Relaxed structures: TiPdSi2

Films of TiPdSi2 with (010) faces were cut to different thicknesses. Each has the bulk's composition, and bare surfaces. Indices refer to the conventional cell of the ordered crystal (Pmn21). The in-plane lattice was held at the bulk's, and all atoms relaxed.

The (010) surface of TiPdSi2 (Pmn21), 5.7 Å film, relaxed in PBEsol (Quantum ESPRESSO):
8
Lattice="5.0418 0 0 0 3.9069 0 0 0 17.6135" pbc="T T F"
Pd 1.894 0 6.746
Si 4.321 0 6.911
Si 0.662 1.953 7.398
Ti 3.206 1.953 8.336
Ti 0.685 0 9.278
Si 3.183 0 10.216
Si 1.8 1.953 10.702
Pd 4.415 1.953 10.868

The (010) surface of TiPdSi2 (Pmn21), 11.4 Å film, relaxed in PBEsol (Quantum ESPRESSO):
16
Lattice="5.0418 0 0 0 3.9069 0 0 0 23.3371" pbc="T T F"
Pd 1.883 0 6.734
Si 4.326 0 6.879
Si 0.667 1.953 7.429
Ti 3.188 1.953 8.343
Ti 0.702 0 9.307
Si 3.246 0 10.018
Si 1.788 1.953 10.636
Pd 4.367 1.953 11.091
Pd 1.846 0 12.246
Si 4.309 0 12.702
Si 0.725 1.953 13.319
Ti 3.223 1.953 14.03
Ti 0.667 0 14.994
Si 3.188 0 15.908
Si 1.805 1.953 16.458
Pd 4.404 1.953 16.603

The (010) surface of TiPdSi2 (Pmn21), 17.2 Å film, relaxed in PBEsol (Quantum ESPRESSO):
24
Lattice="5.0418 0 0 0 3.9069 0 0 0 29.0608" pbc="T T F"
Pd 1.905 0 6.729
Si 4.344 0 6.867
Si 0.685 1.953 7.419
Ti 3.203 1.953 8.344
Ti 0.703 0 9.292
Si 3.257 0 10.02
Si 1.805 1.953 10.622
Pd 4.392 1.953 11.101
Pd 1.799 0 12.224
Si 4.272 0 12.686
Si 0.698 1.953 13.337
Ti 3.189 1.953 14.032
Ti 0.668 0 15.029
Si 3.219 0 15.724
Si 1.751 1.953 16.375
Pd 4.32 1.953 16.837
Pd 1.871 0 17.959
Si 4.326 0 18.439
Si 0.736 1.953 19.041
Ti 3.224 1.953 19.769
Ti 0.682 0 20.717
Si 3.206 0 21.641
Si 1.823 1.953 22.194
Pd 4.426 1.953 22.332
